Relaxed structures: NaBC

In NaBC, every Na atom was replaced by K, Rb or Cs. Each began in the structure of NaBC, and the atoms and the lattice relaxed within its symmetry.

NaBC (P63/mmc), relaxed in r2SCAN (VASP):
{"group": "P6_3/mmc", "cell": {"a": 2.808, "c": 8.306}, "sites": [["B", "2c", "1/3", "2/3", 0.25], ["C", "2d", "1/3", "2/3", 0.75], ["Na", "2a", 0, 0, 0]]}

NaBC (P63/mmc), relaxed in PBEsol (VASP):
{"group": "P6_3/mmc", "cell": {"a": 2.808, "c": 8.311}, "sites": [["B", "2c", "1/3", "2/3", 0.25], ["C", "2d", "1/3", "2/3", 0.75], ["Na", "2a", 0, 0, 0]]}

NaBC (P63/mmc), relaxed in WC (GPAW):
{"group": "P6_3/mmc", "cell": {"a": 2.805, "c": 8.325}, "sites": [["B", "2c", "1/3", "2/3", 0.25], ["C", "2d", "1/3", "2/3", 0.75], ["Na", "2a", 0, 0, 0]]}

NaBC (P63/mmc), relaxed in r2SCAN+D3(BJ) (GPAW):
{"group": "P6_3/mmc", "cell": {"a": 2.799, "c": 8.271}, "sites": [["B", "2c", "1/3", "2/3", 0.25], ["C", "2d", "1/3", "2/3", 0.75], ["Na", "2a", 0, 0, 0]]}

KBC (P63/mmc), relaxed in PBEsol (VASP):
{"group": "P6_3/mmc", "cell": {"a": 2.85, "c": 9.695}, "sites": [["B", "2c", "1/3", "2/3", 0.25], ["C", "2d", "1/3", "2/3", 0.75], ["K", "2a", 0, 0, 0]]}

KBC (P63/mmc), relaxed in WC (GPAW):
{"group": "P6_3/mmc", "cell": {"a": 2.842, "c": 9.661}, "sites": [["B", "2c", "1/3", "2/3", 0.25], ["C", "2d", "1/3", "2/3", 0.75], ["K", "2a", 0, 0, 0]]}

KBC (P63/mmc), relaxed in r2SCAN+D3(BJ) (GPAW):
{"group": "P6_3/mmc", "cell": {"a": 2.843, "c": 9.73}, "sites": [["B", "2c", "1/3", "2/3", 0.25], ["C", "2d", "1/3", "2/3", 0.75], ["K", "2a", 0, 0, 0]]}

RbBC (P63/mmc), relaxed in PBEsol (VASP):
{"group": "P6_3/mmc", "cell": {"a": 2.909, "c": 10.27}, "sites": [["B", "2c", "1/3", "2/3", 0.25], ["C", "2d", "1/3", "2/3", 0.75], ["Rb", "2a", 0, 0, 0]]}

RbBC (P63/mmc), relaxed in WC (GPAW):
{"group": "P6_3/mmc", "cell": {"a": 2.905, "c": 10.273}, "sites": [["B", "2c", "1/3", "2/3", 0.25], ["C", "2d", "1/3", "2/3", 0.75], ["Rb", "2a", 0, 0, 0]]}

RbBC (P63/mmc), relaxed in r2SCAN+D3(BJ) (GPAW):
{"group": "P6_3/mmc", "cell": {"a": 2.915, "c": 10.362}, "sites": [["B", "2c", "1/3", "2/3", 0.25], ["C", "2d", "1/3", "2/3", 0.75], ["Rb", "2a", 0, 0, 0]]}

CsBC (P63/mmc), unstable to distortion according to a learned potential, relaxed in PBEsol (VASP):
{"group": "P6_3/mmc", "cell": {"a": 3.039, "c": 10.93}, "sites": [["B", "2c", "1/3", "2/3", 0.25], ["C", "2d", "1/3", "2/3", 0.75], ["Cs", "2a", 0, 0, 0]]}

CsBC (P63/mmc), unstable to distortion according to a learned potential, relaxed in WC (GPAW):
{"group": "P6_3/mmc", "cell": {"a": 3.039, "c": 10.936}, "sites": [["B", "2c", "1/3", "2/3", 0.25], ["C", "2d", "1/3", "2/3", 0.75], ["Cs", "2a", 0, 0, 0]]}

CsBC (P63/mmc), unstable to distortion according to a learned potential, relaxed in r2SCAN+D3(BJ) (GPAW):
{"group": "P6_3/mmc", "cell": {"a": 3.061, "c": 11.083}, "sites": [["B", "2c", "1/3", "2/3", 0.25], ["C", "2d", "1/3", "2/3", 0.75], ["Cs", "2a", 0, 0, 0]]}
